Relaxed structures: BaCa2LaAg4

One point defect at a time was put into BaCa2LaAg4: La-on-Ca antisite; La-on-Ag antisite (next to 6 Ag, 3 Ba, 4 Ca and 1 La); Ca-on-La antisite. The perfect cell has 32 atoms. Its lattice was held, and the atoms relaxed.

BaCa2LaAg4 (R-3m), relaxed in r2SCAN+D3(BJ)-ATM:
{"group": "R-3m", "cell": {"a": 5.348, "c": 26.676}, "sites": [["Ag", "6c", 0, 0, 0.1294], ["Ag", "6c", 0, 0, 0.3822], ["Ba", "3a", 0, 0, 0], ["Ca", "6c", 0, 0, 0.2482], ["La", "3b", 0, 0, 0.5]]}

A neutral La-on-Ca antisite in BaCa2LaAg4 (R-3m), 32-atom cell, relaxed in r2SCAN:
{"group": "R3m", "cell": {"a": 10.768, "c": 26.864}, "sites": [["Ag", "3a", 0, 0, 0.1289], ["Ag", "3a", 0, 0, 0.3833], ["Ag", "3a", 0, 0, 0.6191], ["Ag", "3a", 0, 0, 0.868], ["Ag", "9b", 0.1667, 0.3333, 0.7159], ["Ag", "9b", 0.1667, 0.3334, 0.9509], ["Ag", "9b", 0.1672, 0.3344, 0.2037], ["Ag", "9b", 0.1683, 0.3365, 0.4633], ["Ba", "3a", 0, 0, 0], ["Ba", "9b", 0.0026, 0.5013, 0.9998], ["Ca", "3a", 0, 0, 0.2475], ["Ca", "9b", 0.0007, 0.5004, 0.2484], ["Ca", "9b", 0.1673, 0.3346, 0.0858], ["La", "3a", 0, 0, 0.5007], ["La", "3a", 0, 0, 0.7484], ["La", "9b", 0.1674, 0.3348, 0.8336]]}

A neutral La-on-Ca antisite in BaCa2LaAg4 (R-3m), 32-atom cell, relaxed in PBEsol:
{"group": "R3m", "cell": {"a": 10.603, "c": 26.417}, "sites": [["Ag", "3a", 0, 0, 0.1288], ["Ag", "3a", 0, 0, 0.3818], ["Ag", "3a", 0, 0, 0.6185], ["Ag", "3a", 0, 0, 0.8669], ["Ag", "9b", 0.1671, 0.3341, 0.7158], ["Ag", "9b", 0.1672, 0.3344, 0.9518], ["Ag", "9b", 0.1676, 0.3351, 0.2037], ["Ag", "9b", 0.169, 0.3381, 0.4636], ["Ba", "3a", 0, 0, 0.9996], ["Ba", "9b", 0.0011, 0.5006, 0.0001], ["Ca", "3a", 0, 0, 0.2487], ["Ca", "9b", 0.0001, 0.5001, 0.2493], ["Ca", "9b", 0.1673, 0.3346, 0.0848], ["La", "3a", 0, 0, 0.5], ["La", "3a", 0, 0, 0.7471], ["La", "9b", 0.1677, 0.3354, 0.8338]]}

A neutral La-on-Ca antisite in BaCa2LaAg4 (R-3m), 32-atom cell, relaxed in r2SCAN+D3(BJ)-ATM:
{"group": "R3m", "cell": {"a": 10.696, "c": 26.676}, "sites": [["Ag", "3a", 0, 0, 0.1287], ["Ag", "3a", 0, 0, 0.3825], ["Ag", "3a", 0, 0, 0.619], ["Ag", "3a", 0, 0, 0.8682], ["Ag", "9b", 0.1669, 0.3337, 0.9515], ["Ag", "9b", 0.1672, 0.3344, 0.7154], ["Ag", "9b", 0.1672, 0.3345, 0.204], ["Ag", "9b", 0.1681, 0.3361, 0.4632], ["Ba", "3a", 0, 0, 0.9998], ["Ba", "9b", 0.0021, 0.5011, 0.9999], ["Ca", "3a", 0, 0, 0.248], ["Ca", "9b", 0.0005, 0.5003, 0.2488], ["Ca", "9b", 0.1673, 0.3346, 0.0853], ["La", "3a", 0, 0, 0.5005], ["La", "3a", 0, 0, 0.7479], ["La", "9b", 0.1675, 0.335, 0.8337]]}

A neutral La-on-Ag antisite (next to 6 Ag, 3 Ba, 4 Ca and 1 La) in BaCa2LaAg4 (R-3m), 32-atom cell, relaxed in r2SCAN:
{"group": "R3m", "cell": {"a": 10.768, "c": 26.864}, "sites": [["Ag", "3a", 0, 0, 0.1279], ["Ag", "3a", 0, 0, 0.3884], ["Ag", "3a", 0, 0, 0.8706], ["Ag", "9b", 0.0012, 0.5006, 0.1284], ["Ag", "9b", 0.018, 0.509, 0.3767], ["Ag", "9b", 0.167, 0.3339, 0.9492], ["Ag", "9b", 0.1731, 0.3463, 0.2089], ["Ba", "3a", 0, 0, 0.0022], ["Ba", "9b", 0.0159, 0.508, 0.0011], ["Ca", "3a", 0, 0, 0.2437], ["Ca", "3a", 0, 0, 0.7588], ["Ca", "9b", 0.0041, 0.5021, 0.7537], ["Ca", "9b", 0.1792, 0.3584, 0.5782], ["La", "3a", 0, 0, 0.5018], ["La", "3a", 0, 0, 0.6237], ["La", "9b", 0.1686, 0.3373, 0.8315]]}

A neutral La-on-Ag antisite (next to 6 Ag, 3 Ba, 4 Ca and 1 La) in BaCa2LaAg4 (R-3m), 32-atom cell, relaxed in PBEsol:
{"group": "R3m", "cell": {"a": 10.603, "c": 26.417}, "sites": [["Ag", "3a", 0, 0, 0.129], ["Ag", "3a", 0, 0, 0.3866], ["Ag", "3a", 0, 0, 0.8704], ["Ag", "9b", 0.0008, 0.5004, 0.1286], ["Ag", "9b", 0.0163, 0.5082, 0.3768], ["Ag", "9b", 0.1669, 0.3338, 0.9501], ["Ag", "9b", 0.1727, 0.3454, 0.2083], ["Ba", "3a", 0, 0, 0.0023], ["Ba", "9b", 0.0133, 0.5067, 0.001], ["Ca", "3a", 0, 0, 0.246], ["Ca", "3a", 0, 0, 0.7576], ["Ca", "9b", 0.0035, 0.5018, 0.7524], ["Ca", "9b", 0.1788, 0.3576, 0.5792], ["La", "3a", 0, 0, 0.5011], ["La", "3a", 0, 0, 0.6224], ["La", "9b", 0.1685, 0.337, 0.8318]]}

A neutral La-on-Ag antisite (next to 6 Ag, 3 Ba, 4 Ca and 1 La) in BaCa2LaAg4 (R-3m), 32-atom cell, relaxed in r2SCAN+D3(BJ)-ATM:
{"group": "R3m", "cell": {"a": 10.696, "c": 26.676}, "sites": [["Ag", "3a", 0, 0, 0.1283], ["Ag", "3a", 0, 0, 0.3866], ["Ag", "3a", 0, 0, 0.8704], ["Ag", "9b", 0.0009, 0.5005, 0.1284], ["Ag", "9b", 0.0165, 0.5083, 0.3767], ["Ag", "9b", 0.1672, 0.3344, 0.9503], ["Ag", "9b", 0.173, 0.3459, 0.2086], ["Ba", "3a", 0, 0, 0.0023], ["Ba", "9b", 0.0132, 0.5066, 0.0011], ["Ca", "3a", 0, 0, 0.245], ["Ca", "3a", 0, 0, 0.7584], ["Ca", "9b", 0.0041, 0.5021, 0.753], ["Ca", "9b", 0.1795, 0.359, 0.5785], ["La", "3a", 0, 0, 0.5009], ["La", "3a", 0, 0, 0.6226], ["La", "9b", 0.1688, 0.3377, 0.8318]]}

A neutral Ca-on-La antisite in BaCa2LaAg4 (R-3m), 32-atom cell, relaxed in r2SCAN:
{"group": "R-3m", "cell": {"a": 10.768, "c": 26.864}, "sites": [["Ag", "6c", 0, 0, 0.1161], ["Ag", "6c", 0, 0, 0.3706], ["Ag", "18h", 0.0007, 0.5003, 0.3706], ["Ag", "18h", 0.0013, 0.5007, 0.1171], ["Ba", "3b", 0, 0, 0.5], ["Ba", "9d", 0, 0.5, 0.5], ["Ca", "3a", 0, 0, 0], ["Ca", "6c", 0, 0, 0.2521], ["Ca", "18h", 0.0025, 0.5012, 0.7468], ["La", "9e", 0, 0.5, 0]]}

A neutral Ca-on-La antisite in BaCa2LaAg4 (R-3m), 32-atom cell, relaxed in PBEsol:
{"group": "R-3m", "cell": {"a": 10.603, "c": 26.417}, "sites": [["Ag", "6c", 0, 0, 0.117], ["Ag", "6c", 0, 0, 0.3704], ["Ag", "18h", 0.0008, 0.5004, 0.3704], ["Ag", "18h", 0.0012, 0.5006, 0.1178], ["Ba", "3b", 0, 0, 0.5], ["Ba", "9d", 0, 0.5, 0.5], ["Ca", "3a", 0, 0, 0], ["Ca", "6c", 0, 0, 0.2511], ["Ca", "18h", 0.002, 0.501, 0.7479], ["La", "9e", 0, 0.5, 0]]}

A neutral Ca-on-La antisite in BaCa2LaAg4 (R-3m), 32-atom cell, relaxed in r2SCAN+D3(BJ)-ATM:
{"group": "R-3m", "cell": {"a": 10.696, "c": 26.676}, "sites": [["Ag", "6c", 0, 0, 0.1164], ["Ag", "6c", 0, 0, 0.3707], ["Ag", "18h", 0.0006, 0.5003, 0.6296], ["Ag", "18h", 0.0013, 0.5007, 0.1178], ["Ba", "3b", 0, 0, 0.5], ["Ba", "9d", 0, 0.5, 0.5], ["Ca", "3a", 0, 0, 0], ["Ca", "6c", 0, 0, 0.2518], ["Ca", "18h", 0.0021, 0.5011, 0.7473], ["La", "9e", 0, 0.5, 0]]}
